Crystal record: Ge3S2Se (P2/m)

Ge3S2Se was derived from Pb3S2Se (P2/m; itself made from PbS by substitution) by replacing Pb by Ge.

The geometry is from PBEsol (GPAW, 550 eV cutoff) under symmetry constraints. Values from the machine-learned potential PET-OMat-S follow a separate relaxation.

Computing times, on virtual CPUs of a shared server
Method | k-points | One run
PBEsol (GPAW) | 5×8×4 | 2.6 min on 4 CPUs
r2SCAN (VASP) | 5×8×4 | not given
HSE06 (VASP) | 3×5×2 | not given
PET-OMat-S | n/a | under 1 s on 1 CPU
One run is the wall time to compute the 12-atom cell from scratch, at fixed geometry with those k-points, plus any analysis of its bands, orbitals and charges, which differs between methods.

A machine-learned potential finds that this structure, once disturbed, distorts and gains at least 34 meV per atom. The formation energy's elemental references include the S8 molecule. A review of the runs doubts the band gap from HSE06 (VASP), as the step to a band edge, which was taken from another method's bands, may not hold here.

The crystal is monoclinic (P2/m). Its primitive cell in extended XYZ format, in Å:
12
Lattice="-6.6251 0 -0.0011 0 -3.8244 0 0.0016 0 9.3738" pbc="T T T"
S -3.312 0 4.686
S 0.001 -1.912 4.687
S -1.102 0 1.569
S -5.522 0 7.803
Se -2.205 -1.912 7.768
Se -4.419 -1.912 1.604
Ge -1.066 0 6.186
Ge -4.452 -1.912 6.219
Ge -5.557 0 3.186
Ge 0 -1.912 0
Ge -2.172 -1.912 3.154
Ge -3.313 0 -0.001

Formation energy (eV/atom): PBEsol gives −0.274, PET-OMat-S gives −0.195
Volume per atom (Å³): PBEsol gives 19.79, PET-OMat-S gives 21.03
Bulk modulus (GPa): PET-OMat-S gives 61

It has no band gap in PBEsol.

At 0 K, PET-OMat-S finds it unstable, with imaginary vibration at the zone centre (down to 134i cm⁻¹).